Relaxed structures: Mg2TiSiO6

In Mg2TiSiO6, one Ti atom in 4 was replaced by Nb, In or Bi. All runs used one cell of 40 atoms, in which the atoms and the lattice relaxed.

Nb substituting for Ti in Mg2TiSiO6 (R3), 1 in 4, spin-polarized, relaxed in PBEsol (VASP):
{"group": "R3", "cell": {"a": 9.913, "c": 13.555}, "sites": [["Mg", "3a", 0, 0, 0.3583], ["Mg", "3a", 0, 0, 0.6395], ["Mg", "9b", 0.0033, 0.5002, 0.3542], ["Mg", "9b", 0.1659, 0.8322, 0.9711], ["Nb", "3a", 0, 0, 0.1463], ["O", "9b", 0.0232, 0.8316, 0.0907], ["O", "9b", 0.0245, 0.6688, 0.245], ["O", "9b", 0.0252, 0.3372, 0.0924], ["O", "9b", 0.0266, 0.1724, 0.2447], ["O", "9b", 0.1457, 0.1429, 0.7594], ["O", "9b", 0.1462, 0.4784, 0.2457], ["O", "9b", 0.1642, 0.0208, 0.9125], ["O", "9b", 0.1642, 0.6861, 0.0922], ["Si", "3a", 0, 0, 0.8477], ["Si", "9b", 0.1699, 0.8295, 0.1803], ["Ti", "9b", 0.1675, 0.335, 0.4812]]}

In substituting for Ti in Mg2TiSiO6 (R3), 1 in 4, spin-polarized, relaxed in PBEsol (VASP):
{"group": "R3", "cell": {"a": 9.933, "c": 13.547}, "sites": [["In", "3a", 0, 0, 0.1401], ["Mg", "3a", 0, 0, 0.3519], ["Mg", "3a", 0, 0, 0.6384], ["Mg", "9b", 0.0015, 0.5029, 0.6368], ["Mg", "9b", 0.0038, 0.5014, 0.3553], ["O", "9b", 0.0239, 0.3385, 0.0927], ["O", "9b", 0.0259, 0.8188, 0.0899], ["O", "9b", 0.0265, 0.6669, 0.2459], ["O", "9b", 0.0271, 0.1785, 0.2473], ["O", "9b", 0.146, 0.4781, 0.2454], ["O", "9b", 0.1462, 0.1412, 0.7599], ["O", "9b", 0.1643, 0.0223, 0.9133], ["O", "9b", 0.1674, 0.6835, 0.0936], ["Si", "3a", 0, 0, 0.8483], ["Si", "9b", 0.1678, 0.8293, 0.1797], ["Ti", "9b", 0.1668, 0.8331, 0.4806]]}

Bi substituting for Ti in Mg2TiSiO6 (R3), 1 in 4, spin-polarized, relaxed in PBEsol (VASP):
{"group": "R3", "cell": {"a": 9.989, "c": 13.514}, "sites": [["Bi", "3a", 0, 0, 0.128], ["Mg", "3a", 0, 0, 0.3504], ["Mg", "3a", 0, 0, 0.6382], ["Mg", "9b", 0.0097, 0.5027, 0.3552], ["Mg", "9b", 0.1649, 0.8291, 0.9688], ["O", "9b", 0.0004, 0.6958, 0.5802], ["O", "9b", 0.024, 0.8048, 0.0892], ["O", "9b", 0.026, 0.3389, 0.0932], ["O", "9b", 0.0285, 0.1765, 0.2444], ["O", "9b", 0.1461, 0.4783, 0.2469], ["O", "9b", 0.1465, 0.1391, 0.7615], ["O", "9b", 0.1636, 0.0209, 0.9157], ["O", "9b", 0.1694, 0.6806, 0.0943], ["Si", "3a", 0, 0, 0.8501], ["Si", "9b", 0.1697, 0.827, 0.1809], ["Ti", "9b", 0.0012, 0.5006, 0.1475]]}
